Relaxed structures: Ti4CN

In Ti4CN, every Ti atom was replaced by Zr, Nb or Hf. Each began in the structure of Ti4CN, and the atoms and the lattice relaxed within its symmetry.

Ti4CN (I-4m2), relaxed in r2SCAN+SOC:
{"group": "I-4m2", "cell": {"a": 4.18, "c": 8.9}, "sites": [["C", "2a", 0, 0, 0], ["N", "2c", 0, 0.5, 0.25], ["Ti", "4e", 0, 0, 0.234], ["Ti", "4f", 0, 0.5, 0.0182]]}

Zr4CN (I-4m2), relaxed in r2SCAN+SOC:
{"group": "I-4m2", "cell": {"a": 4.577, "c": 9.7}, "sites": [["C", "2a", 0, 0, 0], ["N", "2c", 0, 0.5, 0.25], ["Zr", "4e", 0, 0, 0.2344], ["Zr", "4f", 0, 0.5, 0.017]]}

Nb4CN (I-4m2), relaxed in PBEsol:
{"group": "I-4m2", "cell": {"a": 4.362, "c": 8.665}, "sites": [["C", "2a", 0, 0, 0], ["N", "2c", 0, 0.5, 0.25], ["Nb", "4e", 0, 0, 0.2429], ["Nb", "4f", 0, 0.5, 0.0091]]}

Nb4CN (I-4m2), relaxed in r2SCAN+SOC:
{"group": "I-4m2", "cell": {"a": 4.399, "c": 8.703}, "sites": [["C", "2a", 0, 0, 0], ["N", "2c", 0, 0.5, 0.25], ["Nb", "4e", 0, 0, 0.2428], ["Nb", "4f", 0, 0.5, 0.009]]}

Hf4CN (I-4m2), relaxed in r2SCAN:
{"group": "I-4m2", "cell": {"a": 4.5, "c": 9.501}, "sites": [["C", "2a", 0, 0, 0], ["Hf", "4e", 0, 0, 0.2361], ["Hf", "4f", 0, 0.5, 0.0146], ["N", "2c", 0, 0.5, 0.25]]}

Hf4CN (I-4m2), relaxed in r2SCAN+SOC:
{"group": "I-4m2", "cell": {"a": 4.496, "c": 9.493}, "sites": [["C", "2a", 0, 0, 0], ["Hf", "4e", 0, 0, 0.2362], ["Hf", "4f", 0, 0.5, 0.0145], ["N", "2c", 0, 0.5, 0.25]]}

Zr4CN (I-4m2), held on the lattice of Ti4CN, relaxed in r2SCAN:
{"group": "I-4m2", "cell": {"a": 4.18, "c": 8.901}, "sites": [["C", "2a", 0, 0, 0], ["N", "2c", 0, 0.5, 0.25], ["Zr", "4e", 0, 0, 0.245], ["Zr", "4f", 0, 0.5, 0.0074]]}

Zr4CN (I-4m2), held on the lattice of Ti4CN, relaxed in PBEsol:
{"group": "I-4m2", "cell": {"a": 4.158, "c": 8.802}, "sites": [["C", "2a", 0, 0, 0], ["N", "2c", 0, 0.5, 0.25], ["Zr", "4e", 0, 0, 0.2463], ["Zr", "4f", 0, 0.5, 0.0063]]}

Zr4CN (I-4m2), held on the lattice of Ti4CN, relaxed in r2SCAN+SOC:
{"group": "I-4m2", "cell": {"a": 4.18, "c": 8.9}, "sites": [["C", "2a", 0, 0, 0], ["N", "2c", 0, 0.5, 0.25], ["Zr", "4e", 0, 0, 0.245], ["Zr", "4f", 0, 0.5, 0.0073]]}
